Relaxed structures: MgAl2TiO6

In MgAl2TiO6, one Mg atom in 4 was replaced by Li, Cu or Au. All runs used one cell of 40 atoms, in which the atoms and the lattice relaxed.

MgAl2TiO6 (P-3m1), relaxed in PBEsol (VASP):
{"group": "P-3m1", "cell": {"a": 2.996, "c": 14.022}, "sites": [["Al", "2d", "1/3", "2/3", 0.2988], ["Mg", "1b", 0, 0, 0.5], ["O", "2c", 0, 0, 0.2568], ["O", "2d", "1/3", "2/3", 0.0674], ["O", "2d", "1/3", "2/3", 0.42], ["Ti", "1a", 0, 0, 0]]}

Li substituting for Mg in MgAl2TiO6 (P-3m1), 1 in 4, relaxed in PBEsol (VASP):
{"group": "P-3m1", "cell": {"a": 5.971, "c": 14.149}, "sites": [["Al", "2d", "1/3", "2/3", 0.2982], ["Al", "6i", 0.167, 0.334, 0.7008], ["Li", "1b", 0, 0, 0.5], ["Mg", "3f", 0, 0.5, 0.5], ["O", "2c", 0, 0, 0.2581], ["O", "2d", "1/3", "2/3", 0.0671], ["O", "2d", "1/3", "2/3", 0.4189], ["O", "6i", 0.0005, 0.5003, 0.2564], ["O", "6i", 0.1666, 0.3333, 0.9329], ["O", "6i", 0.1705, 0.341, 0.5806], ["Ti", "1a", 0, 0, 0], ["Ti", "3e", 0, 0.5, 0]]}

Cu substituting for Mg in MgAl2TiO6 (P-3m1), 1 in 4, spin-polarized, relaxed in PBEsol (VASP):
{"group": "P-3m1", "cell": {"a": 5.999, "c": 13.704}, "sites": [["Al", "2d", "1/3", "2/3", 0.2947], ["Al", "6i", 0.1663, 0.3327, 0.7066], ["Cu", "1b", 0, 0, 0.5], ["Mg", "3f", 0, 0.5, 0.5], ["O", "2c", 0, 0, 0.2536], ["O", "2d", "1/3", "2/3", 0.0696], ["O", "2d", "1/3", "2/3", 0.4192], ["O", "6i", 0.0001, 0.5, 0.7459], ["O", "6i", 0.1659, 0.3318, 0.5811], ["O", "6i", 0.1666, 0.3333, 0.9303], ["Ti", "1a", 0, 0, 0], ["Ti", "3e", 0, 0.5, 0]]}
